HfZrNbN3 (P-6m2)

HfZrNbN3 was modelled from HfZrMoN3 (P-6m2; itself made from HfN by substitution) by replacing Mo by Nb.

The DFT code relaxed the cell in r2SCAN, with the DFT code's soft PAW datasets, plane waves to 500 eV, Gaussian smearing of 0.1 eV. A copy was also relaxed with PBEsol.

Computing times, on virtual CPUs of a shared Intel Xeon server
Method | k-points | One run
r2SCAN | 11×11×2 | 2 min on 1 CPU
PBEsol | 11×11×2 | 83 s on 1 CPU
r2SCAN+SOC | 11×11×2 | 2.5 min on 2 CPUs
HSE06 | 10×10×2 | 99 s on 4 CPUs
HISS | 10×10×2 | 89 s on 4 CPUs
One run is the wall time to compute the 12-atom cell from scratch, at fixed geometry with those k-points, plus any analysis of its bands, orbitals and charges, which differs between methods.

The resistivity is only the part that phonons cause in a perfect, ordered crystal, by the Boltzmann equation with harmonic phonons and no thermal expansion. In tests, half of 74 compounds measured 1.1 to 2 times r2SCAN's value, or 1.2 to 2.1 times PBEsol's, in part from their defects. A quarter measured more, carbides often several times as much, and a few about a third less than was computed. Spin-orbit coupling is left out, and can matter with Hf: in tests with Ta, W, Re, Ir and Pt, leaving it out put the resistivity 4 to 36% low. With a mean free path under about 3 nm a real metal's resistivity begins to saturate. That is left out, and may be why PBEsol puts titanium's and vanadium's about 25% high. Vanadium's is 60% high in r2SCAN, which makes its coupling too strong. The mean over directions is the inverse of the mean conductivity, and is near a polycrystal's value.

data_HfZrNbN3
_symmetry_space_group_name_H-M 'P-6m2'
_symmetry_Int_Tables_number 187
_cell_length_a 3.092
_cell_length_b 3.092
_cell_length_c 16.539
_cell_angle_alpha 90
_cell_angle_beta 90
_cell_angle_gamma 120
loop_
_atom_site_label
_atom_site_fract_x
_atom_site_fract_y
_atom_site_fract_z
N1 0 0 0.2515
N2 0 0 0.0846
N3 0 0 0.4124
Zr1 0.6667 0.3333 0
Zr2 0.3333 0.6667 0.5
Nb1 0.6667 0.3333 0.3327
Hf1 0.3333 0.6667 0.1656

Property | r2SCAN | PBEsol
Formation energy (eV/atom) | −1.655 | −1.656
Volume per atom (Å³) | 11.41 | 11.18
Resistivity from phonons at 300 K (mean over directions), in μΩ cm | 60.1 | 40.5
Bulk modulus (GPa) | n/a | 291

It has no band gap in r2SCAN, and the states at the Fermi level are mainly Hf d and Zr d. It has none in HSE06 or HISS either.

At 0 K, r2SCAN finds no imaginary vibration in a supercell of 600 atoms.